Cubic RhAl7 from first principles

The starting structure is a calculated one from the Alexandria database (agm005491551).

The geometry is from r2SCAN (our DFT code, 500 eV cutoff) under symmetry constraints. Values from the hybrid HSE06 (our DFT code) and PBEsol (our DFT code) follow a separate relaxation.

Computing times, on virtual CPUs of a shared AMD EPYC server
Method | k-points | One run
r2SCAN (our DFT code) | 9×9×9 | 25 s on 1 CPU
r2SCAN (VASP) | 9×9×9 | not given
PBEsol (our DFT code) | 9×9×9 | 17 s on 1 CPU
rSCAN (VASP) | 9×9×9 | not given
TM (VASP) | 9×9×9 | not given
HSE06 (our DFT code) | 7×7×7 | 34 s on 4 CPUs
HISS (our DFT code) | 7×7×7 | 48 s on 4 CPUs
PBEsol+DMFT (w2dynamics) | 12×12×12 | not given
One run is the wall time to compute the 8-atom cell from scratch, at fixed geometry with those k-points, plus any analysis of its bands, orbitals and charges, which differs between methods. DMFT's k-points and times are for primitive cells, which can have fewer atoms, and one run covers its bands and all the iterations of its loop.

The resistivity is only the part that phonons cause in a perfect, ordered crystal, by the Boltzmann equation with harmonic phonons and no thermal expansion. In tests, half of 74 compounds measured 1.1 to 2 times r2SCAN's value, or 1.2 to 2.1 times PBEsol's, in part from their defects. A quarter measured more, carbides often several times as much, and a few about a third less than was computed. HSE06 tends to make a metal's bands too wide and its moments too large, so a GGA is often nearer to measurement. The density of states is a broadened average over interpolated bands, and can be 20% or more from the value at the Fermi level itself.

The crystal is cubic (Fm-3m). Its primitive cell in extended XYZ format, in Å:
8
Lattice="0 3.9201 3.9201 3.9201 0 3.9201 3.9201 3.9201 0" pbc="T T T"
Al 3.92 3.92 3.92
Al 0 1.96 1.96
Al 1.96 3.92 1.96
Al 3.92 1.96 1.96
Al 1.96 0 1.96
Al 1.96 1.96 3.92
Al 1.96 1.96 0
Rh 0 0 0

At 0 K, r2SCAN finds no imaginary vibration at the zone centre.

Formation energy (eV/atom): r2SCAN gives −0.256, HSE06 gives −0.295, PBEsol gives −0.235
Volume per atom (Å³): r2SCAN gives 15.06, HSE06 gives 15.18, PBEsol gives 15.12
Resistivity from phonons at 300 K (mean over directions), in μΩ cm: PBEsol gives 16.0
Bulk modulus (GPa): HSE06 gives 115, PBEsol gives 114
Density of states at E_F (states/eV per atom): r2SCAN gives 0.37, HSE06 gives 0.31, PBEsol gives 0.39
Highest phonon at Γ (cm⁻¹): r2SCAN gives 395, HSE06 gives 389, PBEsol gives 384

It has no band gap in r2SCAN. It has none in HSE06 or HISS either. Dynamical mean-field theory (PBEsol+DMFT in w2dynamics; U = 4.5 eV and J = 0.67 eV on Rh d) describes the paramagnet at 600 K. Such results depend on U and J. The paramagnet is a Fermi liquid. It has a mass enhancement of 1.0 and no large unscreened d moment.